Relaxed structures: Nb2Te3

Films of Nb2Te3 with (010) faces were cut to different thicknesses. Each has the bulk's composition, and bare surfaces. The in-plane lattice was held at the bulk's, and all atoms relaxed.

Nb2Te3 (P21/m), relaxed in PBEsol:
{"group": "P2_1/m", "cell": {"a": 7.004, "b": 3.578, "c": 9.697, "beta": 104.42}, "sites": [["Nb", "2e", 0.1111, 0.75, 0.137], ["Nb", "2e", 0.3166, 0.75, 0.4995], ["Te", "2e", 0.0157, 0.25, 0.3434], ["Te", "2e", 0.278, 0.25, 0.9854], ["Te", "2e", 0.4827, 0.25, 0.7085]]}

The (010) surface of Nb2Te3 (P21/m), 3.6 Å film, relaxed in r2SCAN:
10
Lattice="9.9332 -0.1207 0 -1.87 6.9295 0 0 0 14.7886" pbc="T T F"
Te 6.254 0.299 5.573
Te -1.319 5.574 6.011
Te 2.555 2.834 6.214
Nb 6.338 6.265 7.29
Nb 4.604 1.474 7.435
Nb 3.46 5.335 7.354
Nb 1.726 0.543 7.499
Te 5.508 3.975 8.575
Te 9.382 1.234 8.777
Te 1.809 6.509 9.215

The (010) surface of Nb2Te3 (P21/m), 3.6 Å film, relaxed in PBEsol:
10
Lattice="9.697 -0.001 0 -1.7438 6.7836 0 0 0 14.7886" pbc="T T F"
Te 6.066 0.326 5.53
Te -1.166 5.362 6.109
Te 2.479 2.826 6.236
Nb 3.412 5.26 7.337
Nb 6.244 6.232 7.277
Nb 1.709 0.55 7.512
Nb 4.541 1.522 7.452
Te 5.474 3.957 8.553
Te 9.12 1.42 8.68
Te 1.887 6.457 9.259

The (010) surface of Nb2Te3 (P21/m), 5.4 Å film, relaxed in r2SCAN:
15
Lattice="9.9332 -0.1207 0 -1.87 6.9295 0 0 0 16.5772" pbc="T T F"
Te 2.485 3.285 5.922
Te 8.141 5.631 6.085
Te 4.535 6.558 6.435
Nb 1.388 0.982 7
Nb 4.444 1.605 7.009
Te -0.628 2.38 8.289
Te 6.137 3.331 8.289
Nb 3.609 4.3 8.289
Te 1.407 6.334 8.289
Nb 6.799 6.564 8.289
Nb 1.388 0.982 9.577
Nb 4.444 1.605 9.568
Te 4.535 6.558 10.142
Te 8.141 5.631 10.492
Te 2.485 3.285 10.655

The (010) surface of Nb2Te3 (P21/m), 5.4 Å film, relaxed in PBEsol:
15
Lattice="9.697 -0.001 0 -1.7438 6.7836 0 0 0 16.5772" pbc="T T F"
Te 2.381 3.319 5.961
Te 8.117 5.53 6.134
Te 4.512 6.482 6.448
Nb 1.348 0.988 7.005
Nb 4.356 1.677 7.02
Te 9.022 2.308 8.289
Te 6.082 3.37 8.289
Nb 3.557 4.309 8.289
Te 1.484 6.255 8.289
Nb 6.729 6.443 8.289
Nb 1.348 0.988 9.572
Nb 4.356 1.677 9.558
Te 4.512 6.482 10.129
Te 8.117 5.53 10.443
Te 2.381 3.319 10.616

The (010) surface of Nb2Te3 (P21/m), 7.2 Å film, relaxed in r2SCAN:
20
Lattice="9.9332 -0.1207 0 -1.87 6.9295 0 0 0 18.3658" pbc="T T F"
Te -1.464 5.575 6.006
Te 2.559 3.212 6.136
Te 4.605 6.638 6.29
Nb 1.406 0.833 7.026
Nb 4.522 1.575 7.107
Te 6.131 3.418 8.134
Te 9.369 1.926 8.303
Nb 6.908 6.177 8.298
Nb 3.716 4.73 8.502
Te 1.422 6.576 8.536
Te 6.641 0.232 9.83
Nb 4.347 2.079 9.864
Nb 1.155 0.632 10.067
Te -1.306 4.882 10.063
Te 1.932 3.391 10.232
Nb 3.541 5.234 11.259
Nb 6.657 5.976 11.34
Te 3.458 0.17 12.075
Te 5.504 3.597 12.23
Te 9.527 1.233 12.36

The (010) surface of Nb2Te3 (P21/m), 7.2 Å film, relaxed in PBEsol:
20
Lattice="9.697 -0.001 0 -1.7438 6.7836 0 0 0 18.3658" pbc="T T F"
Te -1.277 5.342 6.103
Te 2.486 3.247 6.213
Te 4.627 6.543 6.317
Nb 1.372 0.833 7.009
Nb 4.436 1.592 7.135
Te 6.078 3.403 8.142
Te 9.116 2.028 8.295
Nb 6.84 6.127 8.308
Nb 3.684 4.705 8.494
Te 1.461 6.462 8.556
Te 6.492 0.321 9.809
Nb 4.269 2.077 9.872
Nb 1.113 0.655 10.058
Te -1.162 4.754 10.071
Te 1.876 3.379 10.224
Nb 3.517 5.191 11.23
Nb 6.582 5.95 11.357
Te 3.327 0.239 12.049
Te 5.467 3.535 12.153
Te 9.23 1.441 12.263
